Relaxed structures: Cr

The amount of Mg in Cr was varied, by putting it in place of one Cr atom (12-fold site) in cells of 32, 16 and 8 atoms. In each cell the atoms and the lattice relaxed.

Cr (Pm-3n), relaxed in LDA (VASP):
{"group": "Pm-3n", "cell": {"a": 4.438}, "sites": [["Cr", "2a", 0, 0, 0], ["Cr", "6c", 0, 0.5, 0.25]]}

Cr (Pm-3n), relaxed in BEEF-vdW (VASP):
{"group": "Pm-3n", "cell": {"a": 4.543}, "sites": [["Cr", "2a", 0, 0, 0], ["Cr", "6c", 0, 0.5, 0.25]]}

Mg substituting for Cr (12-fold site) in Cr (Pm-3n), 3.12% Mg, relaxed in r2SCAN (our DFT code):
{"group": "Im-3", "cell": {"a": 9.055}, "sites": [["Cr", "6b", 0, 0, 0.5], ["Cr", "8c", 0.25, 0.25, 0.25], ["Cr", "24g", 0, 0.2509, 0.3758], ["Cr", "24g", 0, 0.2565, 0.1271], ["Mg", "2a", 0, 0, 0]]}

Mg substituting for Cr (12-fold site) in Cr (Pm-3n), 3.12% Mg, relaxed in PBEsol (our DFT code):
{"group": "Im-3", "cell": {"a": 9.012}, "sites": [["Cr", "6b", 0, 0, 0.5], ["Cr", "8c", 0.25, 0.25, 0.25], ["Cr", "24g", 0, 0.2511, 0.3755], ["Cr", "24g", 0, 0.2564, 0.1269], ["Mg", "2a", 0, 0, 0]]}

Mg substituting for Cr (12-fold site) in Cr (Pm-3n), 3.12% Mg, relaxed in LDA (VASP):
{"group": "Im-3", "cell": {"a": 8.912}, "sites": [["Cr", "6b", 0, 0, 0.5], ["Cr", "8c", 0.25, 0.25, 0.25], ["Cr", "24g", 0, 0.2509, 0.3754], ["Cr", "24g", 0, 0.2561, 0.1271], ["Mg", "2a", 0, 0, 0]]}

Mg substituting for Cr (12-fold site) in Cr (Pm-3n), 3.12% Mg, relaxed in BEEF-vdW (VASP):
{"group": "Im-3", "cell": {"a": 9.124}, "sites": [["Cr", "6b", 0, 0, 0.5], ["Cr", "8c", 0.25, 0.25, 0.25], ["Cr", "24g", 0, 0.2511, 0.3756], ["Cr", "24g", 0, 0.2564, 0.1268], ["Mg", "2a", 0, 0, 0]]}

Mg substituting for Cr (12-fold site) in Cr (Pm-3n), 3.12% Mg, relaxed in r2SCAN+rVV10 (our DFT code):
{"group": "Im-3", "cell": {"a": 9.033}, "sites": [["Cr", "6b", 0, 0, 0.5], ["Cr", "8c", 0.25, 0.25, 0.25], ["Cr", "24g", 0, 0.251, 0.3759], ["Cr", "24g", 0, 0.2563, 0.127], ["Mg", "2a", 0, 0, 0]]}

Mg substituting for Cr (12-fold site) in Cr (Pm-3n), 3.12% Mg, relaxed in HSE06 (our DFT code):
{"group": "Im-3", "cell": {"a": 8.995}, "sites": [["Cr", "6b", 0, 0, 0.5], ["Cr", "8c", 0.25, 0.25, 0.25], ["Cr", "24g", 0, 0.2509, 0.3756], ["Cr", "24g", 0, 0.2572, 0.1284], ["Mg", "2a", 0, 0, 0]]}

Mg substituting for Cr (12-fold site) in Cr (Pm-3n), 6.25% Mg, relaxed in r2SCAN (our DFT code) (doubtful):
{"group": "Fm-3", "cell": {"a": 9.099}, "sites": [["Cr", "4b", 0, 0, 0.5], ["Cr", "8c", 0.25, 0.25, 0.25], ["Cr", "48h", 0, 0.2443, 0.371], ["Mg", "4a", 0, 0, 0]]}

Mg substituting for Cr (12-fold site) in Cr (Pm-3n), 6.25% Mg, relaxed in PBEsol (our DFT code):
{"group": "Fm-3", "cell": {"a": 9.051}, "sites": [["Cr", "4b", 0, 0, 0.5], ["Cr", "8c", 0.25, 0.25, 0.25], ["Cr", "48h", 0, 0.2445, 0.3721], ["Mg", "4a", 0, 0, 0]]}

Mg substituting for Cr (12-fold site) in Cr (Pm-3n), 6.25% Mg, relaxed in LDA (VASP):
{"group": "Fm-3", "cell": {"a": 8.951}, "sites": [["Cr", "4b", 0, 0, 0.5], ["Cr", "8c", 0.25, 0.25, 0.25], ["Cr", "48h", 0, 0.2448, 0.3714], ["Mg", "4a", 0, 0, 0]]}

Mg substituting for Cr (12-fold site) in Cr (Pm-3n), 6.25% Mg, relaxed in BEEF-vdW (VASP):
{"group": "Fm-3", "cell": {"a": 9.165}, "sites": [["Cr", "4b", 0, 0, 0.5], ["Cr", "8c", 0.25, 0.25, 0.25], ["Cr", "48h", 0, 0.2445, 0.3723], ["Mg", "4a", 0, 0, 0]]}

Mg substituting for Cr (12-fold site) in Cr (Pm-3n), 6.25% Mg, relaxed in r2SCAN+rVV10 (our DFT code):
{"group": "Fm-3", "cell": {"a": 9.076}, "sites": [["Cr", "4b", 0, 0, 0.5], ["Cr", "8c", 0.25, 0.25, 0.25], ["Cr", "48h", 0, 0.2445, 0.3713], ["Mg", "4a", 0, 0, 0]]}

Mg substituting for Cr (12-fold site) in Cr (Pm-3n), 6.25% Mg, relaxed in HSE06 (our DFT code):
{"group": "Fm-3", "cell": {"a": 9.062}, "sites": [["Cr", "4b", 0, 0, 0.5], ["Cr", "8c", 0.25, 0.25, 0.25], ["Cr", "48h", 0, 0.2429, 0.3661], ["Mg", "4a", 0, 0, 0]]}

Mg substituting for Cr (12-fold site) in Cr (Pm-3n), 12.5% Mg, relaxed in r2SCAN (our DFT code) (doubtful):
{"group": "Pm-3", "cell": {"a": 4.601}, "sites": [["Cr", "1b", 0.5, 0.5, 0.5], ["Cr", "6f", 0, 0.5, 0.2748], ["Mg", "1a", 0, 0, 0]]}

Mg substituting for Cr (12-fold site) in Cr (Pm-3n), 12.5% Mg, relaxed in PBEsol (our DFT code):
{"group": "Pm-3", "cell": {"a": 4.576}, "sites": [["Cr", "1b", 0.5, 0.5, 0.5], ["Cr", "6f", 0, 0.5, 0.2734], ["Mg", "1a", 0, 0, 0]]}

Mg substituting for Cr (12-fold site) in Cr (Pm-3n), 12.5% Mg, relaxed in LDA (VASP):
{"group": "Pm-3", "cell": {"a": 4.533}, "sites": [["Cr", "1b", 0.5, 0.5, 0.5], ["Cr", "6f", 0, 0.5, 0.2794], ["Mg", "1a", 0, 0, 0]]}

Mg substituting for Cr (12-fold site) in Cr (Pm-3n), 12.5% Mg, relaxed in BEEF-vdW (VASP):
{"group": "Pm-3", "cell": {"a": 4.63}, "sites": [["Cr", "1b", 0.5, 0.5, 0.5], ["Cr", "6f", 0, 0.5, 0.2695], ["Mg", "1a", 0, 0, 0]]}

Mg substituting for Cr (12-fold site) in Cr (Pm-3n), 12.5% Mg, relaxed in r2SCAN+rVV10 (our DFT code):
{"group": "Pm-3", "cell": {"a": 4.588}, "sites": [["Cr", "1b", 0.5, 0.5, 0.5], ["Cr", "6f", 0, 0.5, 0.2737], ["Mg", "1a", 0, 0, 0]]}

Mg substituting for Cr (12-fold site) in Cr (Pm-3n), 12.5% Mg, relaxed in HSE06 (our DFT code):
{"group": "Pm-3", "cell": {"a": 4.571}, "sites": [["Cr", "1b", 0.5, 0.5, 0.5], ["Cr", "6f", 0, 0.5, 0.2772], ["Mg", "1a", 0, 0, 0]]}
